Orthorhombic MnGa2SbO8 from first principles

The starting structure is a calculated one from the Alexandria database (agm004901454).

Method
r2SCAN: meta-GGA DFT (our DFT code), gave the structure
PBEsol: plane-wave DFT (our DFT code), relaxed for itself
PET-OMat-S: machine-learned potential, relaxed for itself

Computing times, on virtual CPUs of a shared AMD EPYC server
Method | k-points | One run
r2SCAN (our DFT code) | 8×8×6 | 2 min on 1 CPU
r2SCAN (VASP) | 8×8×6 | not given
PBEsol (our DFT code) | 8×8×6 | 77 s on 1 CPU
v2-sregTM (VASP) | 8×8×6 | not given
r2SCAN+rVV10 (our DFT code) | 8×8×6 | 83 s on 1 CPU
HSEsol (our DFT code) | 4×4×3 | 63 s on 2 CPUs
HSE06 (our DFT code) | 8×8×6 | 83 s on 12 CPUs
PET-OMat-S | n/a | under 1 s on 1 CPU
PBEsol+DMFT (w2dynamics) | 8×8×6 | not given
One run is the wall time to compute the 12-atom cell from scratch, at fixed geometry with those k-points, plus any analysis of its bands, orbitals and charges, which differs between methods. DMFT's k-points and times are for primitive cells, which can have fewer atoms, and one run covers its bands and all the iterations of its loop.

r2SCAN tends to overstate a metal's moments. r2SCAN often misses the gap of magnetic compounds like this one. The formation energy's elemental references include antiferromagnetic fcc Mn. The density of states is a broadened average over interpolated bands, and can be 20% or more from the value at the Fermi level itself. Bulk MnGa2SbO8 was computed with parallel spins. At its relaxed geometry under PBEsol, the lower of two antiparallel starts ends within 15 meV per magnetic atom, so the true order is left open. That test may not hold for r2SCAN, which finds much larger moments.

Structure
The crystal is orthorhombic, Cmmm (No. 65), with a = 6.325 Å, b = 6.462 Å, c = 5.985 Å. Its sites are O 4g (0.294, 0, 0), 4h (0.307, 0, 1/2), 8n (0, 0.193, 0.238); Mn 2a (0, 0, 0); Ga 4l (0, 1/2, 0.248); Sb 2d (0, 0, 1/2).

Stability
At 0 K, PBEsol finds no imaginary vibration at the zone centre.

Properties
Property | Method and value
Formation energy (eV/atom) | r2SCAN gives −1.748, PBEsol gives −1.609
Spin moment per atom (μB) | r2SCAN gives 0.17, PBEsol gives 0.17
Volume per atom (Å³) | r2SCAN gives 10.19, PBEsol gives 10.19, PET-OMat-S gives 10.76
Bulk modulus (GPa) | PBEsol gives 204, PET-OMat-S gives 170
Density of states within 0.4 eV of E_F (states/eV per atom) | r2SCAN gives 0.26, PBEsol gives 0.26

It has no band gap in r2SCAN, and the states at the Fermi level are mainly O p. Dynamical mean-field theory (PBEsol+DMFT in w2dynamics; U = 6.8 eV and J = 0.76 eV on Mn d; a static U of 8 eV on O p and 2 eV on Sb p) describes the paramagnet at 600 K. Such results depend on U and J, and some true Mott insulators stay metals. The paramagnet is a metal whose quasiparticles are damped, so its mass enhancement is rough. It has a mass enhancement of 1.8 and unscreened d moments of up to 2.3 μB.